Crystal record: NaYGe2O6 (P4/mmm)

NaYGe2O6 was modelled from NaYSn2O6 (P4/mmm; itself made from CaTiO3 by substitution) by replacing Sn by Ge.

VASP relaxed the cell in PBEsol, with PBE PAW potentials (O, Na_pv, Ge_d, Y_sv), a 520 eV cutoff, Gaussian smearing of 0.1 eV. That geometry also served for the hybrid HSE06@PBE (GPAW). A copy was also relaxed with the machine-learned potential SevenNet-l3i5.

Computing times, on virtual CPUs of a shared server
Method | k-points | One run
PBEsol (VASP) | 8×8×4 | not given
HSE06@PBE (GPAW) | 5×5×2 | 3.9 min on 2 CPUs
SevenNet-l3i5 | n/a | 1.3 s on 1 CPU
One run is the wall time to compute the 10-atom cell from scratch, at fixed geometry with those k-points, plus any analysis of its bands, orbitals and charges, which differs between methods.

A machine-learned potential finds that this structure, once disturbed, distorts and gains at least 50 meV per atom. In PBEsol, the valence edge lies off the points of symmetry and was only roughly located, which at times puts the hole mass 10% or more off.

The crystal is tetragonal (P4/mmm). Its primitive cell in fractional coordinates:
a, b, c = 3.716, 3.716, 7.521 Å; α, β, γ = 90°, 90°, 90°
O 0.5 0 0.7766
O 0 0.5 0.7766
O 0 0 0
O 0.5 0 0.2234
O 0 0.5 0.2234
O 0 0 0.5
Na 0.5 0.5 0.5
Y 0.5 0.5 0
Ge 0 0 0.7424
Ge 0 0 0.2576

At 0 K, SevenNet-l3i5 finds it unstable, with imaginary vibration in a supercell of 40 atoms (down to 182i cm⁻¹).

Property | Method and value
Band gap (eV) | PBEsol gives 1.14, HSE06@PBE gives 2.80
Formation energy (eV/atom) | PBEsol gives −2.223, SevenNet-l3i5 gives −2.068
Volume per atom (Å³) | PBEsol gives 10.39, SevenNet-l3i5 gives 10.76
Bulk modulus (GPa) | SevenNet-l3i5 gives 176
Harmonic-mean electron mass (m_e) | PBEsol gives 0.222
Harmonic-mean hole mass (m_e) | PBEsol gives 1.80

In PBEsol the gap is indirect; the valence edge is mainly O p; the conduction edge is mainly Ge s and O s.